Relaxed structures from a DFT study of C on P's site in InP (F-43m)

They can include metastable forms, forms that only their symmetry keeps from distorting, and reference structures, such as a clean host or a free molecule. Many lattices were held, and may come from another functional.

A supercell with the defect (1 C, 32 In and 31 P atoms, charge -1), relaxed in r2SCAN:
64
Lattice="0 11.8937 0 -11.8937 0 0 0 0 11.8937" pbc="T T T"
In -5.968 0.001 0.002
In -2.955 2.971 0.002
In -5.972 5.921 0.014
In 0.001 5.927 0.002
In -8.922 8.94 0.002
In -2.95 8.944 0.014
In -11.707 0.187 0.188
In -9.109 2.785 0.189
C -10.406 1.488 1.486
P -4.459 1.488 1.486
P -7.481 4.413 1.466
P -1.437 4.413 1.505
P -10.406 7.435 1.485
P -4.459 7.434 1.486
P -7.481 10.457 1.505
P -1.437 10.457 1.466
In -9.109 0.187 2.787
In -11.707 2.785 2.787
In -2.954 0 2.974
In -5.968 2.971 2.973
In -8.922 5.927 2.973
In -2.95 5.921 2.962
In -5.972 8.944 2.962
In 0 8.94 2.973
P -7.481 1.469 4.411
P -1.437 1.507 4.411
P -10.425 4.413 4.41
P -10.387 10.457 4.411
P -4.458 4.456 4.454
P -7.437 7.436 4.454
P -1.481 7.433 4.454
P -4.46 10.413 4.455
In -5.972 0.012 5.924
In 0 0 5.928
In -8.922 2.971 5.928
In -2.95 2.96 5.923
In -11.882 5.921 5.923
In -5.95 5.943 5.945
In -8.934 8.944 5.924
In -2.972 8.922 5.945
P -10.406 1.488 7.432
P -4.459 1.488 7.433
P -7.437 4.457 7.434
P -1.481 4.457 7.431
P -10.406 7.434 7.433
P -4.459 7.434 7.433
P -7.437 10.412 7.431
P -1.481 10.413 7.434
In -8.922 0 8.941
In -2.95 0.012 8.946
In -5.972 2.96 8.946
In 0 2.971 8.941
In -8.934 5.921 8.946
In -2.972 5.943 8.924
In -11.882 8.944 8.946
In -5.951 8.921 8.924
P -4.461 4.457 10.411
P -7.438 7.433 10.411
P -1.481 7.436 10.411
P -4.458 10.413 10.411
P -7.481 1.507 10.454
P -1.437 1.469 10.454
P -10.387 4.413 10.455
P -10.425 10.457 10.454

A supercell with the defect (1 C, 108 In and 107 P atoms, charge -1), relaxed in r2SCAN:
216
Lattice="0 17.8406 0 -17.8406 0 0 0 0 17.8406" pbc="T T T"
In -5.938 0.007 0.007
In -8.929 2.966 0.007
In -11.934 5.907 0.012
In -5.941 5.942 0.003
In -14.875 8.911 0.007
In -8.929 8.911 0.006
In -2.969 8.915 0.003
In -17.834 11.903 0.007
In -11.899 11.899 0.003
In -5.938 11.903 0.005
In -8.926 14.872 0.003
In -2.933 14.908 0.011
In -17.648 0.193 0.192
In -15.059 2.781 0.192
C -16.354 1.487 1.487
P -10.424 1.486 1.487
P -4.444 1.487 1.486
P -13.436 4.404 1.468
P -1.432 4.405 1.506
P -7.434 4.456 1.487
P -16.354 7.417 1.487
P -10.426 7.415 1.481
P -4.441 7.415 1.493
P -13.384 10.407 1.487
P -7.433 10.407 1.487
P -1.483 10.407 1.487
P -16.354 13.397 1.486
P -10.426 13.399 1.493
P -4.441 13.4 1.48
P -13.436 16.409 1.506
P -7.433 16.358 1.487
P -1.431 16.41 1.466
In -15.059 0.193 2.781
In -17.648 2.782 2.781
In -8.929 0.007 2.966
In -2.942 -0.001 2.975
In -11.924 2.976 2.976
In -5.938 2.966 2.966
In -14.865 5.916 2.976
In -8.926 5.942 2.971
In -2.933 5.907 2.962
In -17.834 8.912 2.966
In -11.899 8.914 2.971
In -5.938 8.911 2.968
In -14.874 11.903 2.966
In -8.929 11.903 2.968
In -2.968 11.9 2.971
In -11.934 14.907 2.962
In -5.94 14.873 2.971
In -0.001 14.899 2.975
P -13.436 1.468 4.405
P -1.431 1.508 4.404
P -16.373 4.405 4.405
P -16.333 16.41 4.404
P -7.434 1.487 4.456
P -10.413 4.456 4.456
P -4.452 4.455 4.454
P -13.385 7.428 4.456
P -7.433 7.43 4.456
P -1.481 7.425 4.455
P -16.354 10.407 4.456
P -10.41 10.408 4.456
P -4.456 10.407 4.456
P -13.386 13.389 4.454
P -7.434 13.384 4.456
P -1.482 13.388 4.455
P -10.415 16.36 4.454
P -4.453 16.359 4.455
In -11.934 0.012 5.907
In -5.941 0.003 5.941
In -0.001 -0.001 5.915
In -14.865 2.976 5.916
In -8.926 2.97 5.942
In -2.933 2.962 5.907
In -17.829 5.907 5.907
In -11.897 5.944 5.944
In -5.941 5.94 5.94
In -14.87 8.914 5.942
In -8.921 8.92 5.942
In -2.966 8.914 5.94
In -17.838 11.9 5.942
In -11.901 11.9 5.94
In -5.946 11.895 5.942
In -14.879 14.908 5.906
In -8.926 14.874 5.94
In -2.97 14.87 5.944
P -16.354 1.487 7.417
P -10.426 1.48 7.415
P -4.441 1.493 7.414
P -13.385 4.456 7.428
P -7.433 4.456 7.43
P -1.481 4.455 7.425
P -16.36 7.415 7.415
P -10.408 7.433 7.433
P -4.457 7.431 7.431
P -13.384 10.407 7.43
P -7.433 10.407 7.432
P -1.483 10.407 7.43
P -16.347 13.4 7.414
P -10.41 13.383 7.431
P -4.459 13.382 7.432
P -13.386 16.36 7.425
P -7.434 16.358 7.43
P -1.482 16.359 7.426
In -14.874 0.007 8.911
In -8.929 0.005 8.911
In -2.968 0.003 8.914
In -17.834 2.966 8.911
In -11.899 2.97 8.915
In -5.938 2.968 8.911
In -14.87 5.942 8.915
In -8.921 5.942 8.92
In -2.967 5.94 8.914
In -17.835 8.911 8.911
In -11.899 8.919 8.92
In -5.945 8.918 8.918
In -14.873 11.903 8.911
In -8.922 11.896 8.918
In -2.969 11.895 8.919
In -17.838 14.873 8.914
In -11.901 14.874 8.914
In -5.946 14.872 8.919
P -13.384 1.487 10.407
P -7.433 1.487 10.407
P -1.483 1.487 10.407
P -16.354 4.456 10.407
P -10.41 4.456 10.408
P -4.457 4.456 10.407
P -13.384 7.43 10.408
P -7.434 7.432 10.407
P -1.483 7.43 10.406
P -16.354 10.407 10.407
P -10.409 10.407 10.407
P -4.458 10.407 10.407
P -13.384 13.384 10.406
P -7.433 13.382 10.407
P -1.483 13.384 10.407
P -16.354 16.358 10.407
P -10.41 16.358 10.406
P -4.456 16.358 10.407
In -17.834 0.007 11.902
In -11.899 0.003 11.9
In -5.938 0.005 11.903
In -14.875 2.966 11.903
In -8.929 2.968 11.903
In -2.969 2.97 11.9
In -17.838 5.942 11.9
In -11.901 5.939 11.901
In -5.946 5.942 11.895
In -14.873 8.911 11.903
In -8.923 8.918 11.896
In -2.969 8.919 11.895
In -17.835 11.903 11.903
In -11.898 11.894 11.895
In -5.945 11.896 11.896
In -14.87 14.872 11.9
In -8.921 14.872 11.895
In -2.966 14.874 11.9
P -16.354 1.487 13.397
P -10.426 1.493 13.399
P -4.441 1.48 13.399
P -13.387 4.454 13.389
P -7.434 4.456 13.384
P -1.483 4.456 13.387
P -16.348 7.415 13.399
P -10.41 7.431 13.384
P -4.459 7.433 13.381
P -13.384 10.406 13.384
P -7.434 10.407 13.382
P -1.483 10.408 13.384
P -16.36 13.399 13.399
P -10.408 13.381 13.381
P -4.457 13.383 13.383
P -13.385 16.358 13.387
P -7.433 16.358 13.384
P -1.481 16.36 13.389
In -8.926 0.003 14.872
In -2.933 0.012 14.907
In -11.934 2.961 14.908
In -5.941 2.97 14.872
In -0.003 2.975 14.898
In -14.88 5.906 14.908
In -8.927 5.939 14.875
In -2.971 5.944 14.87
In -17.838 8.914 14.872
In -11.901 8.914 14.875
In -5.946 8.919 14.872
In -14.87 11.899 14.872
In -8.921 11.894 14.872
In -2.966 11.9 14.874
In -17.829 14.907 14.907
In -11.897 14.87 14.87
In -5.941 14.874 14.874
In -14.865 17.838 14.898
P -13.436 1.505 16.41
P -7.434 1.487 16.358
P -1.432 1.468 16.409
P -16.336 4.404 16.41
P -10.416 4.454 16.36
P -4.454 4.456 16.358
P -13.387 7.425 16.36
P -7.434 7.43 16.358
P -1.483 7.428 16.358
P -16.354 10.407 16.358
P -10.41 10.406 16.358
P -4.457 10.408 16.358
P -13.385 13.386 16.358
P -7.433 13.384 16.358
P -1.481 13.389 16.359
P -16.373 16.409 16.409
P -10.413 16.358 16.358
P -4.452 16.36 16.359
In -2.943 2.976 17.838
In -0.003 5.916 17.839
In -14.865 14.898 17.838
In -11.924 17.838 17.838

A supercell with the defect (1 C, 32 In and 31 P atoms, charge -1), relaxed in HSE06 with r2SCAN's correction to the forces for the k-mesh:
64
Lattice="0 11.8446 0 -11.8446 0 0 0 0 11.8446" pbc="T T T"
In -5.943 0.001 0.001
In -2.943 2.96 0.002
In -5.947 5.898 0.013
In 0.001 5.902 0.002
In -8.885 8.904 0.002
In -2.938 8.906 0.015
In -11.658 0.187 0.188
In -9.073 2.772 0.189
C -10.364 1.481 1.479
P -4.442 1.482 1.48
P -7.45 4.395 1.46
P -1.431 4.394 1.498
P -10.363 7.405 1.48
P -4.441 7.403 1.481
P -7.45 10.414 1.498
P -1.433 10.413 1.462
In -9.072 0.187 2.774
In -11.658 2.772 2.774
In -2.937 5.897 2.95
In -5.948 8.907 2.95
In -2.944 0 2.961
In -5.943 2.961 2.961
In -8.885 5.902 2.96
In 0 8.903 2.961
P -7.45 1.463 4.393
P -1.432 1.499 4.393
P -10.381 4.394 4.392
P -4.439 4.438 4.436
P -7.407 7.406 4.436
P -1.474 7.402 4.436
P -10.345 10.413 4.394
P -4.443 10.369 4.436
In -5.948 0.011 5.899
In 0 0 5.905
In -2.938 2.946 5.899
In -8.885 2.96 5.904
In -11.833 5.896 5.898
In -5.925 5.919 5.92
In -8.898 8.906 5.899
In -2.959 8.885 5.92
P -10.363 1.482 7.403
P -4.441 1.48 7.402
P -7.406 4.439 7.403
P -1.475 4.438 7.4
P -10.364 7.403 7.402
P -4.44 7.404 7.402
P -7.407 10.369 7.4
P -1.475 10.369 7.404
In -8.884 0.001 8.904
In -2.938 0.012 8.909
In -5.946 2.949 8.908
In 0.001 2.96 8.904
In -8.896 5.898 8.909
In -2.959 5.919 8.886
In -11.833 8.907 8.909
In -5.925 8.885 8.887
P -7.449 1.501 10.41
P -1.432 1.464 10.411
P -10.344 4.395 10.411
P -4.442 4.439 10.367
P -7.407 7.403 10.368
P -1.475 7.406 10.369
P -10.381 10.413 10.411
P -4.439 10.369 10.368

A supercell with the defect (1 C, 32 In and 31 P atoms, charge -1), relaxed in PBEsol with r2SCAN's correction to the forces for the k-mesh:
64
Lattice="0 11.8636 0 -11.8636 0 0 0 0 11.8636" pbc="T T T"
In -5.953 0 0.001
In -2.947 2.964 0.002
In -5.957 5.906 0.013
In 0.001 5.911 0.002
In -8.899 8.919 0.002
In -2.943 8.92 0.015
In -11.676 0.189 0.188
In -9.087 2.776 0.19
C -10.38 1.483 1.483
P -4.449 1.484 1.482
P -7.465 4.4 1.46
P -1.431 4.4 1.503
P -10.38 7.417 1.482
P -4.448 7.415 1.483
P -7.463 10.432 1.504
P -1.432 10.433 1.459
In -9.086 0.188 2.778
In -11.676 2.777 2.778
In -2.947 0.001 2.965
In -5.954 2.965 2.966
In -8.9 5.911 2.965
In -2.942 5.906 2.955
In -5.957 8.921 2.954
In 0.001 8.921 2.965
P -7.464 1.463 4.398
P -1.431 1.506 4.397
P -10.401 4.399 4.398
P -4.446 4.444 4.443
P -7.419 7.417 4.443
P -1.476 7.416 4.442
P -10.357 10.433 4.398
P -4.449 10.387 4.443
In -5.958 0.011 5.908
In 0.001 0.001 5.913
In -8.899 2.964 5.914
In -2.943 2.95 5.909
In -11.852 5.906 5.907
In -5.935 5.928 5.929
In -8.913 8.92 5.909
In -2.965 8.898 5.93
P -10.379 1.484 7.415
P -4.448 1.482 7.414
P -7.418 4.445 7.415
P -1.477 4.444 7.412
P -10.381 7.414 7.414
P -4.448 7.415 7.414
P -7.419 10.386 7.412
P -1.477 10.386 7.415
In -8.899 0 8.919
In -2.942 0.011 8.924
In -5.956 2.952 8.922
In 0 2.965 8.92
In -8.911 5.907 8.924
In -2.963 5.928 8.901
In -11.852 8.921 8.923
In -5.935 8.899 8.901
P -7.464 1.506 10.43
P -1.432 1.463 10.43
P -10.358 4.4 10.43
P -4.449 4.445 10.384
P -7.419 7.415 10.385
P -1.477 7.417 10.385
P -10.402 10.432 10.429
P -4.446 10.386 10.385
